Relaxed structures: InGaPAs

In InGaPAs, a fraction x of the Ga atoms was replaced by Al. Every composition used one cell of 8 atoms with 2 of these sites, and the atoms and the lattice relaxed.

InGaPAs (P2221), relaxed in HSE06 (VASP):
{"group": "P222_1", "cell": {"a": 5.758, "b": 5.805, "c": 5.754}, "sites": [["As", "2d", 0.5, 0.27, 0.75], ["Ga", "2b", 0.2406, 0.5, 0], ["In", "2a", 0.2428, 0, 0.5], ["P", "2c", 0, 0.2697, 0.25]]}

InGaPAs (P2221), relaxed in PBEsol (VASP):
{"group": "P222_1", "cell": {"a": 5.753, "b": 5.796, "c": 5.747}, "sites": [["As", "2d", 0.5, 0.2708, 0.75], ["Ga", "2b", 0.2399, 0.5, 0], ["In", "2a", 0.2425, 0, 0.5], ["P", "2c", 0, 0.2704, 0.25]]}

InGaPAs (P2221), relaxed in r2SCAN0 (VASP):
{"group": "P222_1", "cell": {"a": 5.73, "b": 5.782, "c": 5.728}, "sites": [["As", "2d", 0.5, 0.2699, 0.75], ["Ga", "2b", 0.2414, 0.5, 0], ["In", "2a", 0.2426, 0, 0.5], ["P", "2c", 0, 0.2703, 0.25]]}

In2AlGaP2As2 (P2), relaxed in HSE06 (VASP):
{"group": "P2", "cell": {"a": 5.767, "b": 5.77, "c": 5.803, "beta": 90.01}, "sites": [["Al", "1b", 0, 0.7603, 0.5], ["As", "2e", 0.2491, 0.5004, 0.2712], ["Ga", "1d", 0.5, 0.2408, 0.5], ["In", "1a", 0, 0.2429, 0], ["In", "1c", 0.5, 0.7562, 0], ["P", "2e", 0.25, 0.9995, 0.7298]]}

In2AlGaP2As2 (P2), relaxed in PBEsol (VASP):
{"group": "P2", "cell": {"a": 5.758, "b": 5.763, "c": 5.785, "beta": 90.02}, "sites": [["Al", "1d", 0.5, 0.2387, 0.5], ["As", "2e", 0.2507, 0.5001, 0.2718], ["Ga", "1b", 0, 0.7598, 0.5], ["In", "1a", 0, 0.2439, 0], ["In", "1c", 0.5, 0.7575, 0], ["P", "2e", 0.2493, 0, 0.7298]]}

In2AlGaP2As2 (P2), relaxed in r2SCAN (VASP):
{"group": "P2", "cell": {"a": 5.765, "b": 5.77, "c": 5.805, "beta": 90.01}, "sites": [["Al", "1d", 0.5, 0.2398, 0.5], ["As", "2e", 0.2509, 0.4997, 0.2718], ["Ga", "1b", 0, 0.7592, 0.5], ["In", "1a", 0, 0.2435, 0], ["In", "1c", 0.5, 0.7572, 0], ["P", "2e", 0.25, 0.0005, 0.7289]]}

In2AlGaP2As2 (P2), relaxed in r2SCAN0 (VASP):
{"group": "P2", "cell": {"a": 5.731, "b": 5.734, "c": 5.766, "beta": 90.0}, "sites": [["Al", "1b", 0, 0.2403, 0.5], ["As", "2e", 0.2495, 0.4999, 0.7288], ["Ga", "1d", 0.5, 0.759, 0.5], ["In", "1a", 0, 0.7568, 0], ["In", "1c", 0.5, 0.2438, 0], ["P", "2e", 0.2502, 0.0002, 0.2702]]}

InAlPAs (P2221), relaxed in HSE06 (VASP):
{"group": "P222_1", "cell": {"a": 5.775, "b": 5.786, "c": 5.771}, "sites": [["Al", "2b", 0.2398, 0.5, 0], ["As", "2d", 0.5, 0.2726, 0.75], ["In", "2a", 0.244, 0, 0.5], ["P", "2c", 0, 0.2707, 0.25]]}

InAlPAs (P2221), relaxed in PBEsol (VASP):
{"group": "P222_1", "cell": {"a": 5.77, "b": 5.774, "c": 5.77}, "sites": [["Al", "2d", 0.5, 0.2389, 0.75], ["As", "2b", 0.273, 0.5, 0], ["In", "2c", 0, 0.244, 0.25], ["P", "2a", 0.27, 0, 0.5]]}

InAlPAs (P2221), relaxed in r2SCAN0 (VASP):
{"group": "P222_1", "cell": {"a": 5.747, "b": 5.756, "c": 5.744}, "sites": [["Al", "2b", 0.2406, 0.5, 0], ["As", "2d", 0.5, 0.2721, 0.75], ["In", "2a", 0.2439, 0, 0.5], ["P", "2c", 0, 0.2706, 0.25]]}
